Relaxed structures: W2Mo2Se3Te5

Biaxial strain was applied to W2Mo2Se3Te5 in the (0001) plane. Positive strain is tensile. The atoms and the rest of the lattice relaxed, so that the only stress is the imposed one.

W2Mo2Se3Te5 (P3m1), -1.6% biaxial strain in the (0001) plane, relaxed in rev-vdW-DF2 (VASP):
{"group": "P3m1", "cell": {"a": 3.392, "c": 27.576}, "sites": [["Mo", "1a", 0, 0, 0.3737], ["Mo", "1a", 0, 0, 0.8817], ["Se", "1c", "2/3", "1/3", 0.3139], ["Se", "1c", "2/3", "1/3", 0.4334], ["Se", "1c", "2/3", "1/3", 0.9409], ["Te", "1a", 0, 0, 0.0591], ["Te", "1a", 0, 0, 0.1956], ["Te", "1a", 0, 0, 0.552], ["Te", "1a", 0, 0, 0.6885], ["Te", "1c", "2/3", "1/3", 0.8134], ["W", "1c", "2/3", "1/3", 0.1274], ["W", "1c", "2/3", "1/3", 0.6203]]}

W2Mo2Se3Te5 (P3m1), -0.8% biaxial strain in the (0001) plane, relaxed in rev-vdW-DF2 (VASP):
{"group": "P3m1", "cell": {"a": 3.42, "c": 27.464}, "sites": [["Mo", "1a", 0, 0, 0.3737], ["Mo", "1a", 0, 0, 0.8817], ["Se", "1c", "2/3", "1/3", 0.314], ["Se", "1c", "2/3", "1/3", 0.4334], ["Se", "1c", "2/3", "1/3", 0.9408], ["Te", "1a", 0, 0, 0.0593], ["Te", "1a", 0, 0, 0.1955], ["Te", "1a", 0, 0, 0.5522], ["Te", "1a", 0, 0, 0.6884], ["Te", "1c", "2/3", "1/3", 0.8135], ["W", "1c", "2/3", "1/3", 0.1274], ["W", "1c", "2/3", "1/3", 0.6203]]}

W2Mo2Se3Te5 (P3m1), +0.8% biaxial strain in the (0001) plane, relaxed in rev-vdW-DF2 (VASP):
{"group": "P3m1", "cell": {"a": 3.475, "c": 27.252}, "sites": [["Mo", "1a", 0, 0, 0.3738], ["Mo", "1a", 0, 0, 0.8816], ["Se", "1c", "2/3", "1/3", 0.3142], ["Se", "1c", "2/3", "1/3", 0.4332], ["Se", "1c", "2/3", "1/3", 0.9405], ["Te", "1a", 0, 0, 0.0596], ["Te", "1a", 0, 0, 0.1951], ["Te", "1a", 0, 0, 0.5525], ["Te", "1a", 0, 0, 0.6881], ["Te", "1c", "2/3", "1/3", 0.8137], ["W", "1c", "2/3", "1/3", 0.1274], ["W", "1c", "2/3", "1/3", 0.6203]]}

W2Mo2Se3Te5 (P3m1), +1.6% biaxial strain in the (0001) plane, relaxed in rev-vdW-DF2 (VASP):
{"group": "P3m1", "cell": {"a": 3.503, "c": 27.15}, "sites": [["Mo", "1a", 0, 0, 0.3738], ["Mo", "1a", 0, 0, 0.8816], ["Se", "1c", "2/3", "1/3", 0.3143], ["Se", "1c", "2/3", "1/3", 0.4332], ["Se", "1c", "2/3", "1/3", 0.9404], ["Te", "1a", 0, 0, 0.0597], ["Te", "1a", 0, 0, 0.1949], ["Te", "1a", 0, 0, 0.5527], ["Te", "1a", 0, 0, 0.6879], ["Te", "1c", "2/3", "1/3", 0.8138], ["W", "1c", "2/3", "1/3", 0.1274], ["W", "1c", "2/3", "1/3", 0.6203]]}

W2Mo2Se3Te5 (P3m1), +1.6% biaxial strain in the (0001) plane, other dimensions held, relaxed in rev-vdW-DF2 (VASP):
{"group": "P3m1", "cell": {"a": 3.503, "c": 27.358}, "sites": [["Mo", "1a", 0, 0, 0.3737], ["Mo", "1a", 0, 0, 0.8816], ["Se", "1c", "2/3", "1/3", 0.3146], ["Se", "1c", "2/3", "1/3", 0.4327], ["Se", "1c", "2/3", "1/3", 0.94], ["Te", "1a", 0, 0, 0.0602], ["Te", "1a", 0, 0, 0.1945], ["Te", "1a", 0, 0, 0.5532], ["Te", "1a", 0, 0, 0.6875], ["Te", "1c", "2/3", "1/3", 0.8143], ["W", "1c", "2/3", "1/3", 0.1274], ["W", "1c", "2/3", "1/3", 0.6203]]}
